Relaxed structures: In4AsSb3

The As and Sb atoms of In4AsSb3 were arranged in different patterns on the sites that they share. All patterns used one cell of 16 atoms with 8 of these sites, and the atoms and the lattice relaxed.

In4AsSb3 (Pmm2), relaxed in r2SCAN (VASP):
{"group": "Pmm2", "cell": {"a": 4.556, "b": 9.134, "c": 6.438}, "sites": [["As", "1a", 0, 0, 0.2502], ["In", "1c", 0.5, 0, 0.4762], ["In", "1d", 0.5, 0.5, 0.5082], ["In", "2g", 0, 0.2374, 0.0087], ["Sb", "1b", 0, 0.5, 0.249], ["Sb", "2h", 0.5, 0.2426, 0.7495]]}

In4AsSb3 (Pmm2), relaxed in PBEsol (VASP):
{"group": "Pmm2", "cell": {"a": 4.533, "b": 9.091, "c": 6.402}, "sites": [["As", "1a", 0, 0, 0.2503], ["In", "1c", 0.5, 0, 0.4763], ["In", "1d", 0.5, 0.5, 0.5083], ["In", "2g", 0, 0.2377, 0.0086], ["Sb", "1b", 0, 0.5, 0.2489], ["Sb", "2h", 0.5, 0.2427, 0.7495]]}

In4AsSb3 (Fmm2), relaxed in r2SCAN (VASP):
{"group": "Fmm2", "cell": {"a": 9.125, "b": 9.132, "c": 12.86}, "sites": [["As", "4a", 0, 0, 0.1251], ["In", "8c", 0, 0.2385, 0.0044], ["In", "8d", 0.2384, 0, 0.2459], ["Sb", "4a", 0, 0, 0.6251], ["Sb", "8b", 0.25, 0.25, 0.3751]]}

In4AsSb3 (Fmm2), relaxed in PBEsol (VASP):
{"group": "Fmm2", "cell": {"a": 9.08, "b": 9.089, "c": 12.785}, "sites": [["As", "4a", 0, 0, 0.8749], ["In", "8c", 0, 0.2386, 0.9957], ["In", "8d", 0.2386, 0, 0.7541], ["Sb", "4a", 0, 0, 0.3749], ["Sb", "8b", 0.25, 0.25, 0.1249]]}

In4AsSb3 (Amm2), relaxed in r2SCAN (VASP):
{"group": "Amm2", "cell": {"a": 4.56, "b": 9.127, "c": 12.89}, "sites": [["As", "2a", 0, 0, 0.8754], ["In", "2b", 0.5, 0, 0.5001], ["In", "2b", 0.5, 0, 0.9915], ["In", "4d", 0, 0.2397, 0.7542], ["Sb", "2a", 0, 0, 0.3736], ["Sb", "4e", 0.5, 0.2495, 0.1249]]}

In4AsSb3 (Pc), relaxed in PBEsol (VASP):
{"group": "Pc", "cell": {"a": 7.847, "b": 9.091, "c": 7.836, "beta": 109.25}, "sites": [["As", "2a", 0.8759, 0.1205, 0.6253], ["In", "2a", 0.4969, 0.3749, 0.0012], ["In", "2a", 0.5176, 0.124, 0.5046], ["In", "2a", 0.9913, 0.1144, 0.9885], ["In", "2a", 0.9941, 0.3626, 0.5073], ["Sb", "2a", 0.3739, 0.3706, 0.6241], ["Sb", "2a", 0.374, 0.1213, 0.1252], ["Sb", "2a", 0.8753, 0.3723, 0.1248]]}
